Relaxed structures: In4Ga2P3As3

In In4Ga2P3As3, a fraction x of the Ga atoms was replaced by Al. Every composition used one cell of 12 atoms with 2 of these sites, and the atoms and the lattice relaxed.

In4Ga2P3As3 (Cm), relaxed in r2SCAN (VASP):
{"group": "Cm", "cell": {"a": 21.531, "b": 4.141, "c": 7.185, "beta": 109.47}, "sites": [["As", "2a", 0.123, 0, 0.1098], ["As", "2a", 0.2911, 0, 0.6264], ["As", "2a", 0.4593, 0.5, 0.6382], ["Ga", "2a", 0, 0, 0.0027], ["Ga", "2a", 0.1662, 0.5, 0.9949], ["In", "2a", 0.0034, 0.5, 0.5017], ["In", "2a", 0.1638, 0, 0.5015], ["In", "2a", 0.3311, 0.5, 0.4872], ["In", "2a", 0.3355, 0, 0.0092], ["P", "2a", 0.1277, 0.5, 0.6438], ["P", "2a", 0.2852, 0.5, 0.1142], ["P", "2a", 0.4636, 0, 0.1206]]}

In4Ga2P3As3 (Cm), relaxed in PBEsol (VASP):
{"group": "Cm", "cell": {"a": 21.454, "b": 4.129, "c": 7.16, "beta": 109.45}, "sites": [["As", "2a", 0.0408, 0, 0.3622], ["As", "2a", 0.2088, 0.5, 0.3731], ["As", "2a", 0.377, 0.5, 0.8902], ["Ga", "2a", 0.0002, 0, 0.9972], ["Ga", "2a", 0.3338, 0, 0.0049], ["In", "2a", 0.1642, 0.5, 0.9897], ["In", "2a", 0.169, 0, 0.5137], ["In", "2a", 0.3362, 0.5, 0.4985], ["In", "2a", 0.4965, 0, 0.4986], ["P", "2a", 0.0364, 0.5, 0.8793], ["P", "2a", 0.2148, 0, 0.8864], ["P", "2a", 0.3722, 0, 0.3562]]}

In4Ga2P3As3 (Cm), relaxed in TPSS (VASP):
{"group": "Cm", "cell": {"a": 21.695, "b": 4.175, "c": 7.24, "beta": 109.47}, "sites": [["As", "2a", 0.123, 0, 0.1092], ["As", "2a", 0.2912, 0, 0.6264], ["As", "2a", 0.4593, 0.5, 0.6391], ["Ga", "2a", 0.0001, 0, 0.0038], ["Ga", "2a", 0.166, 0.5, 0.9938], ["In", "2a", 0.0034, 0.5, 0.5023], ["In", "2a", 0.1639, 0, 0.501], ["In", "2a", 0.3311, 0.5, 0.4865], ["In", "2a", 0.3356, 0, 0.0094], ["P", "2a", 0.1278, 0.5, 0.6435], ["P", "2a", 0.2849, 0.5, 0.1135], ["P", "2a", 0.4637, 0, 0.1212]]}

In4AlGaP3As3 (Cm), relaxed in r2SCAN (VASP):
{"group": "Cm", "cell": {"a": 21.525, "b": 4.141, "c": 7.182, "beta": 109.47}, "sites": [["Al", "2a", 0.4998, 0.5, 0.0036], ["As", "2a", 0.1227, 0, 0.1087], ["As", "2a", 0.291, 0, 0.6262], ["As", "2a", 0.4594, 0.5, 0.6397], ["Ga", "2a", 0.1663, 0.5, 0.995], ["In", "2a", 0.0033, 0.5, 0.502], ["In", "2a", 0.1638, 0, 0.5007], ["In", "2a", 0.3312, 0.5, 0.4872], ["In", "2a", 0.3355, 0, 0.0091], ["P", "2a", 0.1277, 0.5, 0.6435], ["P", "2a", 0.2853, 0.5, 0.1142], ["P", "2a", 0.4639, 0, 0.1201]]}

In4AlGaP3As3 (Cm), relaxed in PBEsol (VASP):
{"group": "Cm", "cell": {"a": 21.454, "b": 4.131, "c": 7.158, "beta": 109.45}, "sites": [["Al", "2a", 0.4996, 0.5, 0.0045], ["As", "2a", 0.1229, 0, 0.1085], ["As", "2a", 0.2911, 0, 0.6263], ["As", "2a", 0.4592, 0.5, 0.6392], ["Ga", "2a", 0.1665, 0.5, 0.9949], ["In", "2a", 0.0034, 0.5, 0.5026], ["In", "2a", 0.1637, 0, 0.5005], ["In", "2a", 0.331, 0.5, 0.486], ["In", "2a", 0.3357, 0, 0.0098], ["P", "2a", 0.1278, 0.5, 0.6432], ["P", "2a", 0.2854, 0.5, 0.1132], ["P", "2a", 0.4638, 0, 0.1213]]}

In4AlGaP3As3 (Cm), relaxed in TPSS (VASP):
{"group": "Cm", "cell": {"a": 21.678, "b": 4.17, "c": 7.234, "beta": 109.47}, "sites": [["Al", "2a", 0.4997, 0.5, 0.004], ["As", "2a", 0.1224, 0, 0.1081], ["As", "2a", 0.2911, 0, 0.6264], ["As", "2a", 0.4594, 0.5, 0.6404], ["Ga", "2a", 0.1661, 0.5, 0.9946], ["In", "2a", 0.0034, 0.5, 0.5025], ["In", "2a", 0.1637, 0, 0.5001], ["In", "2a", 0.3312, 0.5, 0.4868], ["In", "2a", 0.3357, 0, 0.0095], ["P", "2a", 0.1279, 0.5, 0.6438], ["P", "2a", 0.2851, 0.5, 0.1137], ["P", "2a", 0.4642, 0, 0.1201]]}

In4Al2P3As3 (Cm), relaxed in r2SCAN (VASP):
{"group": "Cm", "cell": {"a": 21.526, "b": 4.141, "c": 7.178, "beta": 109.46}, "sites": [["Al", "2a", 0.1664, 0.5, 0.9954], ["Al", "2a", 0.5, 0.5, 0.0043], ["As", "2a", 0.1228, 0, 0.1077], ["As", "2a", 0.2909, 0, 0.6259], ["As", "2a", 0.4594, 0.5, 0.6401], ["In", "2a", 0.0033, 0.5, 0.502], ["In", "2a", 0.1636, 0, 0.5], ["In", "2a", 0.3314, 0.5, 0.4874], ["In", "2a", 0.3356, 0, 0.0092], ["P", "2a", 0.1278, 0.5, 0.6441], ["P", "2a", 0.2851, 0.5, 0.1139], ["P", "2a", 0.4638, 0, 0.1201]]}

In4Al2P3As3 (Cm), relaxed in PBEsol (VASP):
{"group": "Cm", "cell": {"a": 21.464, "b": 4.133, "c": 7.156, "beta": 109.45}, "sites": [["Al", "2a", 0.1665, 0.5, 0.9955], ["Al", "2a", 0.4997, 0.5, 0.0052], ["As", "2a", 0.1228, 0, 0.108], ["As", "2a", 0.291, 0, 0.6259], ["As", "2a", 0.4593, 0.5, 0.6397], ["In", "2a", 0.0033, 0.5, 0.5025], ["In", "2a", 0.1635, 0, 0.5], ["In", "2a", 0.3312, 0.5, 0.4862], ["In", "2a", 0.3359, 0, 0.0096], ["P", "2a", 0.1278, 0.5, 0.6431], ["P", "2a", 0.2855, 0.5, 0.1131], ["P", "2a", 0.4636, 0, 0.1212]]}

In4Al2P3As3 (Cm), relaxed in TPSS (VASP):
{"group": "Cm", "cell": {"a": 21.665, "b": 4.167, "c": 7.226, "beta": 109.46}, "sites": [["Al", "2a", 0, 0, 0.9953], ["Al", "2a", 0.3336, 0, 0.0049], ["As", "2a", 0.0406, 0, 0.3593], ["As", "2a", 0.2091, 0.5, 0.374], ["As", "2a", 0.3773, 0.5, 0.8932], ["In", "2a", 0.1642, 0.5, 0.9906], ["In", "2a", 0.1688, 0, 0.5133], ["In", "2a", 0.3366, 0.5, 0.5006], ["In", "2a", 0.4966, 0, 0.4972], ["P", "2a", 0.0359, 0.5, 0.8797], ["P", "2a", 0.2152, 0, 0.8869], ["P", "2a", 0.372, 0, 0.355]]}
